Relaxed structures: Al8P7As

In Al8P7As, every P atom was replaced by N or Sb. Each began in the structure of Al8P7As, and the atoms and the lattice relaxed within its symmetry.

Al8P7As (Fmm2), relaxed in MS0 (VASP):
{"group": "Fmm2", "cell": {"a": 7.79, "b": 15.58, "c": 11.014}, "sites": [["Al", "8b", 0.25, 0.25, 0.499], ["Al", "8c", 0, 0.1244, 0.7499], ["Al", "8c", 0, 0.1289, 0.2479], ["Al", "8d", 0.2444, 0, 0.0032], ["As", "4a", 0, 0, 0.375], ["P", "4a", 0, 0, 0.875], ["P", "8c", 0, 0.2483, 0.875], ["P", "16e", 0.2499, 0.126, 0.625]]}

Al8N7As (Fmm2), relaxed in PBEsol (VASP):
{"group": "Fmm2", "cell": {"a": 6.436, "b": 12.921, "c": 8.932}, "sites": [["Al", "8b", 0.25, 0.25, 0.4924], ["Al", "8c", 0, 0.1206, 0.7504], ["Al", "8c", 0, 0.1512, 0.2349], ["Al", "8d", 0.2176, 0, 0.0242], ["As", "4a", 0, 0, 0.37], ["N", "4a", 0, 0, 0.8787], ["N", "8c", 0, 0.2395, 0.8744], ["N", "16e", 0.2489, 0.1321, 0.6247]]}

Al8Sb7As (Fmm2), relaxed in r2SCAN (VASP):
{"group": "Fmm2", "cell": {"a": 8.656, "b": 17.311, "c": 12.23}, "sites": [["Al", "8b", 0.25, 0.25, 0.0022], ["Al", "8c", 0, 0.1163, 0.2545], ["Al", "8c", 0, 0.1264, 0.7504], ["Al", "8d", 0.2373, 0, 0.493], ["As", "4a", 0, 0, 0.375], ["Sb", "4a", 0, 0, 0.8754], ["Sb", "8c", 0, 0.246, 0.3748], ["Sb", "16e", 0.2495, 0.1228, 0.125]]}

Al8Sb7As (Fmm2), relaxed in MS0 (VASP):
{"group": "Fmm2", "cell": {"a": 8.676, "b": 17.353, "c": 12.26}, "sites": [["Al", "8b", 0.25, 0.25, 0.0022], ["Al", "8c", 0, 0.1164, 0.2543], ["Al", "8c", 0, 0.1265, 0.7505], ["Al", "8d", 0.2375, 0, 0.493], ["As", "4a", 0, 0, 0.3748], ["Sb", "4a", 0, 0, 0.8753], ["Sb", "8c", 0, 0.246, 0.3749], ["Sb", "16e", 0.2497, 0.1228, 0.125]]}
